Relaxed structures: Ba3Sr3As4P2

In Ba3Sr3As4P2, one Ba atom in 9 was replaced by Y, Cs or La. All runs used one cell of 36 atoms, in which the atoms and the lattice relaxed.

Ba3Sr3As4P2 (P-62m), relaxed in r2SCAN+D3(BJ)-ATM:
{"group": "P-62m", "cell": {"a": 8.368, "c": 6.391}, "sites": [["As", "4h", "1/3", "2/3", 0.1949], ["Ba", "3g", 0, 0.6433, 0.5], ["P", "2e", 0, 0, 0.3193], ["Sr", "3f", 0, 0.3022, 0]]}

Ba3Sr3As4P2 (P-62m), relaxed in HSE06:
{"group": "P-62m", "cell": {"a": 8.408, "c": 6.394}, "sites": [["As", "4h", "1/3", "2/3", 0.3047], ["Ba", "3f", 0, 0.6453, 0], ["P", "2e", 0, 0, 0.1804], ["Sr", "3g", 0, 0.3034, 0.5]]}

Y substituting for Ba in Ba3Sr3As4P2 (P-62m), 1 in 9, relaxed in r2SCAN:
36
Lattice="-4.1742 7.1991 -6.3817 -8.3544 0 6.3858 4.1742 7.1991 6.3817" pbc="T T T"
P -3.929 7.199 -5.273
Sr -2.909 5.027 -3.203
Sr -2.909 9.371 -3.203
Sr -6.702 7.199 -3.086
P -4.16 7.199 -1.136
Ba -1.441 2.558 0
Ba -5.642 4.629 0.034
Y -9.603 7.199 -0.014
Ba -1.17 7.199 -0.015
Ba -5.642 9.77 0.034
Ba -1.441 11.84 0
P -4.135 7.199 1.174
As -8.46 4.954 1.726
As -8.46 9.444 1.726
As -4.162 2.366 2.034
As -0.023 4.8 1.951
As -0.023 9.598 1.951
As -4.162 12.032 2.034
Sr -6.724 7.199 3.11
Sr -7.099 2.205 3.151
Sr -2.914 4.983 3.249
Sr 1.64 7.199 3.182
Sr -2.914 9.415 3.249
Sr -7.099 12.194 3.151
As -8.375 4.815 4.327
As -8.375 9.583 4.327
As 0.013 4.801 4.485
As 0.013 9.597 4.485
As -4.272 2.238 4.638
As -4.272 12.16 4.638
P -4.185 7.199 5.229
Ba -5.746 4.634 6.355
Ba -1.193 7.199 6.414
Ba -5.746 9.764 6.355
P -4.208 7.199 7.536
P -3.943 7.199 11.603

Y substituting for Ba in Ba3Sr3As4P2 (P-62m), 1 in 9, relaxed in PBEsol:
36
Lattice="-4.1268 7.1234 -6.2665 -8.2597 0 6.2706 4.1268 7.1234 6.2665" pbc="T T T"
P -3.897 7.123 -5.165
Sr -2.881 4.978 -3.145
Sr -2.881 9.269 -3.145
Sr -6.615 7.123 -3.033
P -4.109 7.123 -1.122
Ba -1.415 2.528 0
Ba -5.567 4.587 0.039
Y -9.504 7.123 -0.017
Ba -1.155 7.123 -0.015
Ba -5.567 9.66 0.039
Ba -1.415 11.719 0
P -4.076 7.123 1.17
As -8.372 4.904 1.662
As -8.372 9.343 1.662
As -0.022 4.755 1.904
As -0.022 9.492 1.904
As -4.11 2.345 1.983
As -4.11 11.902 1.983
Sr -6.648 7.123 3.042
Sr -7.02 2.177 3.087
Sr 1.633 7.123 3.139
Sr -7.02 12.07 3.087
Sr -2.882 4.933 3.198
Sr -2.882 9.314 3.198
As -8.279 4.761 4.254
As -8.279 9.486 4.254
As 0.011 4.749 4.432
As 0.011 9.498 4.432
As -4.223 2.212 4.58
As -4.223 12.035 4.58
P -4.14 7.123 5.12
Ba -5.685 4.598 6.236
Ba -5.685 9.649 6.236
Ba -1.187 7.123 6.301
P -4.166 7.123 7.408
P -3.909 7.123 11.376

Y substituting for Ba in Ba3Sr3As4P2 (P-62m), 1 in 9, relaxed in HSE06:
36
Lattice="-4.1702 7.1923 -6.3643 -8.3464 0 6.3683 4.1702 7.1923 6.3643" pbc="T T T"
P -3.925 7.192 -5.259
Sr -2.905 5.02 -3.196
Sr -2.905 9.364 -3.196
Sr -6.7 7.192 -3.073
P -4.161 7.192 -1.132
Ba -1.438 2.551 -0.001
Ba -5.633 4.63 0.034
Y -9.601 7.192 -0.014
Ba -1.184 7.192 -0.016
Ba -5.633 9.754 0.034
Ba -1.438 11.833 -0.001
P -4.135 7.192 1.171
As -8.449 4.946 1.722
As -8.449 9.439 1.722
As -0.022 4.796 1.944
As -0.022 9.589 1.944
As -4.156 2.363 2.03
As -4.156 12.022 2.03
Sr -7.091 2.202 3.147
Sr -6.72 7.192 3.101
Sr -7.091 12.183 3.147
Sr -2.91 4.979 3.238
Sr 1.637 7.192 3.17
Sr -2.91 9.406 3.238
As -8.367 4.811 4.314
As -8.367 9.574 4.314
As 0.016 4.798 4.473
As 0.016 9.587 4.473
As -4.266 2.239 4.626
As -4.266 12.145 4.626
P -4.18 7.192 5.215
Ba -5.736 4.637 6.337
Ba -5.736 9.748 6.337
Ba -1.201 7.192 6.397
P -4.204 7.192 7.515
P -3.938 7.192 11.571

Cs substituting for Ba in Ba3Sr3As4P2 (P-62m), 1 in 9, relaxed in r2SCAN:
36
Lattice="-4.2021 7.3266 -6.4584 -8.4042 0 6.4584 4.2021 7.3266 6.4584" pbc="T T T"
P -4.354 7.327 -5.296
Sr -2.926 5.117 -3.256
Sr -2.926 9.536 -3.256
Sr -6.801 7.327 -3.246
P -4.214 7.327 -1.179
Ba -1.534 2.627 -0.002
Ba -5.738 4.722 -0.026
Cs -9.52 7.327 0.038
Ba -1.207 7.327 0.001
Ba -5.738 9.931 -0.026
Ba -1.534 12.026 -0.002
P -4.228 7.327 1.133
As -4.231 2.467 1.912
As -4.231 12.186 1.912
As 0.012 4.88 1.96
As 0.012 9.773 1.96
As -8.329 4.775 2.109
As -8.329 9.879 2.109
Sr -2.926 5.15 3.183
Sr 1.658 7.327 3.226
Sr -2.926 9.503 3.183
Sr -7.118 2.149 3.303
Sr -6.749 7.327 3.252
Sr -7.118 12.504 3.303
As -4.164 2.549 4.376
As -4.164 12.104 4.376
As -0.004 4.876 4.453
As -0.004 9.778 4.453
As -8.383 4.883 4.569
As -8.383 9.77 4.569
P -4.191 7.327 5.309
Ba -1.186 7.327 6.432
Ba -5.643 4.699 6.481
Ba -5.643 9.955 6.481
P -4.177 7.327 7.617
P -4.34 7.327 11.777

Cs substituting for Ba in Ba3Sr3As4P2 (P-62m), 1 in 9, relaxed in PBEsol:
36
Lattice="-4.1519 7.2461 -6.3414 -8.3058 0 6.3427 4.1519 7.2461 6.3414" pbc="T T T"
P -4.294 7.246 -5.181
Sr -2.893 5.071 -3.199
Sr -6.715 7.246 -3.186
Sr -2.893 9.422 -3.199
P -4.167 7.246 -1.172
Ba -1.516 2.587 -0.002
Ba -5.671 4.674 -0.026
Cs -9.412 7.246 0.043
Ba -1.206 7.246 0.002
Ba -5.671 9.818 -0.026
Ba -1.516 11.906 -0.002
P -4.187 7.246 1.12
As -4.188 2.433 1.852
As 0.014 4.822 1.897
As 0.014 9.67 1.897
As -4.188 12.059 1.852
As -8.225 4.716 2.065
As -8.225 9.776 2.065
Sr -2.896 5.101 3.118
Sr -2.896 9.391 3.118
Sr -6.664 7.246 3.201
Sr 1.645 7.246 3.158
Sr -7.035 2.116 3.252
Sr -7.035 12.376 3.252
As -4.114 2.526 4.31
As -4.114 11.966 4.31
As -0.005 4.82 4.388
As -0.005 9.672 4.388
As -8.288 4.833 4.521
As -8.288 9.659 4.521
P -4.143 7.246 5.2
Ba -1.18 7.246 6.31
Ba -5.565 4.65 6.366
Ba -5.565 9.842 6.366
P -4.124 7.246 7.491
P -4.286 7.246 11.557

Cs substituting for Ba in Ba3Sr3As4P2 (P-62m), 1 in 9, relaxed in HSE06:
36
Lattice="-4.2037 7.3235 -6.4342 -8.4089 0 6.4352 4.2037 7.3235 6.4342" pbc="T T T"
P -4.353 7.323 -5.273
Sr -2.927 5.114 -3.243
Sr -6.8 7.323 -3.242
Sr -2.927 9.533 -3.243
P -4.211 7.323 -1.171
Ba -1.526 2.613 -0.001
Ba -5.732 4.733 -0.024
Cs -9.54 7.323 0.033
Ba -1.214 7.323 0.003
Ba -5.732 9.914 -0.024
Ba -1.526 12.034 -0.001
P -4.226 7.323 1.13
As -4.231 2.463 1.897
As 0.013 4.877 1.95
As 0.013 9.77 1.95
As -4.231 12.184 1.897
As -8.336 4.774 2.1
As -8.336 9.873 2.1
Sr -2.932 5.144 3.17
Sr -6.763 7.323 3.244
Sr 1.651 7.323 3.217
Sr -2.932 9.503 3.17
Sr -7.119 2.152 3.293
Sr -7.119 12.495 3.293
As -4.161 2.544 4.36
As -0.012 4.87 4.439
As -0.012 9.777 4.439
As -4.161 12.103 4.36
As -8.388 4.877 4.561
As -8.388 9.77 4.561
P -4.196 7.323 5.289
Ba -1.2 7.323 6.407
Ba -5.636 4.706 6.457
Ba -5.636 9.941 6.457
P -4.181 7.323 7.587
P -4.35 7.323 11.732

La substituting for Ba in Ba3Sr3As4P2 (P-62m), 1 in 9, relaxed in r2SCAN:
36
Lattice="-4.1791 7.2239 -6.4191 -8.3611 0 6.421 4.1791 7.2239 6.4191" pbc="T T T"
P -4.021 7.224 -5.292
Sr -2.917 5.034 -3.201
Sr -6.7 7.224 -3.164
Sr -2.917 9.414 -3.201
P -4.173 7.224 -1.145
Ba -1.457 2.58 -0.001
Ba -5.656 4.642 0.019
La -9.577 7.224 -0.012
Ba -1.176 7.224 -0.004
Ba -5.656 9.805 0.019
Ba -1.457 11.867 -0.001
P -4.158 7.224 1.168
As -8.436 4.924 1.819
As -8.436 9.524 1.819
As -4.168 2.391 2.006
As -0.014 4.816 1.96
As -0.014 9.631 1.96
As -4.168 12.056 2.006
Sr -7.108 2.216 3.166
Sr -2.915 5.01 3.246
Sr -6.714 7.224 3.174
Sr 1.638 7.224 3.204
Sr -2.915 9.438 3.246
Sr -7.108 12.231 3.166
As -8.373 4.825 4.397
As -8.373 9.623 4.397
As 0.008 4.819 4.499
As 0.008 9.629 4.499
As -4.249 2.297 4.585
As -4.249 12.151 4.585
P -4.186 7.224 5.266
Ba -5.722 4.646 6.404
Ba -1.19 7.224 6.438
Ba -5.722 9.802 6.404
P -4.2 7.224 7.577
P -4.024 7.224 11.681

La substituting for Ba in Ba3Sr3As4P2 (P-62m), 1 in 9, relaxed in PBEsol:
36
Lattice="-4.1318 7.1449 -6.3064 -8.2663 0 6.3081 4.1318 7.1449 6.3064" pbc="T T T"
P -3.981 7.145 -5.185
Sr -2.888 4.983 -3.144
Sr -6.615 7.145 -3.113
Sr -2.888 9.306 -3.144
P -4.124 7.145 -1.135
Ba -1.431 2.546 0
Ba -5.587 4.6 0.021
La -9.477 7.145 -0.015
Ba -1.165 7.145 -0.004
Ba -5.587 9.69 0.021
Ba -1.431 11.744 0
P -4.104 7.145 1.163
As -8.346 4.871 1.762
As -8.346 9.418 1.762
As -0.013 4.767 1.912
As -0.013 9.523 1.912
As -4.118 2.371 1.955
As -4.118 11.919 1.955
Sr -7.03 2.187 3.104
Sr -6.635 7.145 3.112
Sr -7.03 12.102 3.104
Sr -2.883 4.96 3.194
Sr 1.628 7.145 3.157
Sr -2.883 9.33 3.194
As -8.277 4.768 4.33
As -8.277 9.522 4.33
As 0.006 4.764 4.445
As 0.006 9.525 4.445
As -4.202 2.267 4.525
As -4.202 12.022 4.525
P -4.139 7.145 5.16
Ba -5.658 4.604 6.289
Ba -1.184 7.145 6.327
Ba -5.658 9.686 6.289
P -4.156 7.145 7.454
P -3.984 7.145 11.46

La substituting for Ba in Ba3Sr3As4P2 (P-62m), 1 in 9, relaxed in r2SCAN+D3(BJ)-ATM:
36
Lattice="-4.1575 7.1874 -6.3902 -8.3178 0 6.3921 4.1575 7.1874 6.3902" pbc="T T T"
P -4.005 7.187 -5.265
Sr -2.905 5.013 -3.186
Sr -6.656 7.187 -3.155
Sr -2.905 9.361 -3.186
P -4.15 7.187 -1.142
Ba -1.451 2.571 -0.001
Ba -5.628 4.616 0.019
La -9.525 7.187 -0.013
Ba -1.164 7.187 -0.003
Ba -5.628 9.758 0.019
Ba -1.451 11.803 -0.001
P -4.134 7.187 1.167
As -8.393 4.897 1.81
As -8.393 9.477 1.81
As -4.145 2.38 1.995
As -0.013 4.793 1.951
As -0.013 9.581 1.951
As -4.145 11.994 1.995
Sr -7.075 2.202 3.149
Sr -7.075 12.173 3.149
Sr -2.903 4.989 3.233
Sr -6.673 7.187 3.16
Sr 1.638 7.187 3.194
Sr -2.903 9.385 3.233
As -8.329 4.8 4.379
As -8.329 9.574 4.379
As 0.007 4.793 4.481
As 0.007 9.581 4.481
As -4.227 2.284 4.564
As -4.227 12.09 4.564
P -4.164 7.187 5.239
Ba -5.695 4.62 6.375
Ba -1.18 7.187 6.409
Ba -5.695 9.755 6.375
P -4.178 7.187 7.545
P -4.008 7.187 11.625

La substituting for Ba in Ba3Sr3As4P2 (P-62m), 1 in 9, relaxed in HSE06:
36
Lattice="-4.1759 7.2165 -6.3995 -8.3543 0 6.4012 4.1759 7.2165 6.3995" pbc="T T T"
P -4.017 7.217 -5.275
Sr -2.913 5.027 -3.194
Sr -6.699 7.217 -3.15
Sr -2.913 9.406 -3.194
P -4.173 7.217 -1.142
Ba -1.454 2.572 -0.001
Ba -5.649 4.645 0.019
La -9.579 7.217 -0.012
Ba -1.191 7.217 -0.005
Ba -5.649 9.788 0.019
Ba -1.454 11.861 -0.001
P -4.157 7.217 1.165
As -8.426 4.916 1.812
As -8.426 9.517 1.812
As -4.162 2.387 2.001
As -0.014 4.812 1.954
As -0.014 9.622 1.954
As -4.162 12.046 2.001
Sr -7.101 2.215 3.161
Sr -2.911 5.004 3.235
Sr -6.71 7.217 3.164
Sr 1.635 7.217 3.191
Sr -2.911 9.429 3.235
Sr -7.101 12.218 3.161
As -8.366 4.821 4.382
As -8.366 9.612 4.382
As 0.011 4.814 4.485
As 0.011 9.619 4.485
As -4.243 2.297 4.573
As -4.243 12.136 4.573
P -4.182 7.217 5.25
Ba -5.714 4.648 6.383
Ba -1.2 7.217 6.418
Ba -5.714 9.785 6.383
P -4.197 7.217 7.554
P -4.02 7.217 11.645
